Relaxed structures: Pt4GeSi3

In Pt4GeSi3, one Si atom in 12 (site 2 of 3) was replaced by Al, Ga or Sb. All runs used one cell of 32 atoms, in which the atoms and the lattice relaxed.

Al substituting for Si (site 2 of 3) in Pt4GeSi3 (Pm), 1 in 12, relaxed in PBEsol:
32
Lattice="-5.6313 0 5.9881 5.6354 0 5.9923 -5.6334 7.2293 -0.0021" pbc="T T T"
Pt -2.77 1.829 1.817
Pt -2.734 5.422 1.865
Ge -4.609 3.638 2.455
Ge -4.609 7.206 2.455
Si -1.001 1.805 3.487
Si -6.682 5.422 3.517
Si -0.999 5.422 3.536
Pt 2.814 0.001 4.217
Pt -2.774 0.078 4.174
Pt -2.82 3.613 4.215
Pt -5.644 3.621 4.842
Pt -5.644 7.223 4.842
Pt -0.045 3.596 4.85
Si -3.838 1.798 5.505
Si 1.796 1.816 5.507
Si -3.837 5.422 5.495
Si 3.83 0.002 6.508
Si -7.439 3.636 6.474
Si -1.804 3.613 6.506
Si -7.439 7.208 6.474
Pt -5.658 1.815 7.08
Pt -0.025 1.8 7.082
Pt -5.633 5.422 7.091
Pt -0.08 5.422 7.102
Pt -2.768 1.786 7.808
Pt -2.799 5.422 7.833
Ge 1.023 0.009 8.489
Ge -4.611 3.606 8.487
Si -0.999 1.809 9.477
Pt -2.772 3.537 10.164
Pt -0.043 0.019 10.841
Al -3.823 5.422 11.458

Ga substituting for Si (site 2 of 3) in Pt4GeSi3 (Pm), 1 in 12, relaxed in PBEsol:
32
Lattice="-5.6437 0 5.9935 5.648 0 5.9978 -5.6458 7.2139 -0.0021" pbc="T T T"
Pt -2.774 1.833 1.816
Pt -2.722 5.41 1.881
Ge -4.615 3.633 2.457
Ge -4.615 7.188 2.457
Si -1.009 1.794 3.49
Si -6.691 5.41 3.508
Si -1.002 5.41 3.543
Pt 2.81 0.001 4.226
Pt -2.762 0.078 4.167
Pt -2.836 3.606 4.223
Pt -5.654 3.619 4.845
Pt -0.057 3.573 4.848
Pt -5.654 7.201 4.845
Si -3.847 1.787 5.508
Si 1.799 1.82 5.51
Si -3.845 5.41 5.506
Si 3.834 0.008 6.511
Si -7.445 3.631 6.48
Si -1.812 3.599 6.509
Si -7.445 7.19 6.48
Pt -5.668 1.812 7.089
Pt -0.023 1.795 7.091
Pt -5.644 5.41 7.099
Pt -0.099 5.41 7.122
Pt -2.772 1.774 7.812
Pt -2.81 5.41 7.835
Ge 1.029 0.01 8.504
Ge -4.617 3.597 8.501
Si -1.007 1.813 9.486
Pt -2.76 3.529 10.163
Pt -0.055 0.034 10.844
Ga -3.852 5.41 11.474

Sb substituting for Si (site 2 of 3) in Pt4GeSi3 (Pm), 1 in 12, relaxed in PBEsol:
32
Lattice="-5.7894 0 5.9795 5.7796 0 5.9699 -5.7845 7.2142 0.0048" pbc="T T T"
Pt -2.837 1.861 1.805
Pt -2.644 5.411 1.842
Ge -4.72 3.691 2.417
Ge -4.72 7.131 2.417
Si -1.016 1.781 3.444
Si -6.87 5.411 3.5
Si -1.019 5.411 3.551
Pt -2.746 0.151 4.149
Pt -2.96 3.637 4.202
Pt -2.96 7.185 4.202
Pt -0.174 3.537 4.835
Pt -5.775 3.628 4.818
Pt -5.775 7.193 4.818
Si -3.961 1.8 5.487
Si 1.823 1.807 5.483
Si -3.966 5.411 5.491
Si -1.736 0.022 6.482
Si 3.832 0.023 6.484
Si -7.52 3.585 6.487
Si -1.952 3.584 6.488
Pt -5.808 1.806 7.077
Pt -0.023 1.801 7.072
Pt -5.725 5.411 7.114
Pt -0.286 5.411 7.139
Pt -2.842 1.746 7.78
Pt -2.949 5.411 7.828
Ge 1.068 0.05 8.519
Ge -4.716 3.557 8.524
Si -1.021 1.826 9.419
Pt -2.751 3.456 10.123
Pt -0.179 0.07 10.81
Sb -3.994 5.411 11.456
